Crystal record: Pd6ZnHg (P-6m2)

This crystal was derived from Pd3Zn (P63/mmc) by replacing 50% of the Zn by Hg in an ordered pattern.

LDA: plane-wave DFT (our DFT code), gave the structure
PET-OMAD-S: machine-learned potential, relaxed for itself

Computing times, on virtual CPUs of a shared Intel Xeon (Granite Rapids) server
Method | k-points | One run
LDA (our DFT code) | 8×8×8 | 2.4 min on 1 CPU
MS2 (VASP) | 8×8×8 | not given
PET-OMAD-S | n/a | under 1 s on 1 CPU
One run is the wall time to compute the 8-atom cell from scratch, at fixed geometry with those k-points, plus any analysis of its bands, orbitals and charges, which differs between methods.

The density of states is a broadened average over interpolated bands, and can be 20% or more from the value at the Fermi level itself. The orbitals' densities at the program's own Fermi level add up to more than the LDA density of states. Two such values in three are over 10% too low, and some by half. LDA: This metal's shear constants change too much with the k-mesh or smearing to give. The k-mesh alone can make changes of about 3% in the density of states, so its trend here is hardly resolved.

Formation energy (eV/atom): LDA gives −0.208, PET-OMAD-S gives −0.223
Volume per atom (Å³): LDA gives 14.59, PET-OMAD-S gives 15.00
Bulk modulus (GPa): LDA gives 198, PET-OMAD-S gives 174
Density of states within 0.4 eV of E_F (states/eV per atom): LDA gives 0.80

It has no band gap in LDA, and the states at the Fermi level are mainly Pd d.

At 0 K, LDA finds no imaginary vibration at the zone centre. Its LDA energy of mixing from Pd3Zn and Pd3Hg in the P63/mmc structure is +20 meV/atom.

data_Pd6ZnHg
_symmetry_space_group_name_H-M 'P-6m2'
_symmetry_Int_Tables_number 187
_cell_length_a 5.47
_cell_length_b 5.47
_cell_length_c 4.506
_cell_angle_alpha 90
_cell_angle_beta 90
_cell_angle_gamma 120
loop_
_atom_site_label
_atom_site_fract_x
_atom_site_fract_y
_atom_site_fract_z
Hg1 0.6667 0.3333 0.5
Zn1 0 0 0
Pd1 0.0041 0.5021 0
Pd2 0.1652 0.3304 0.5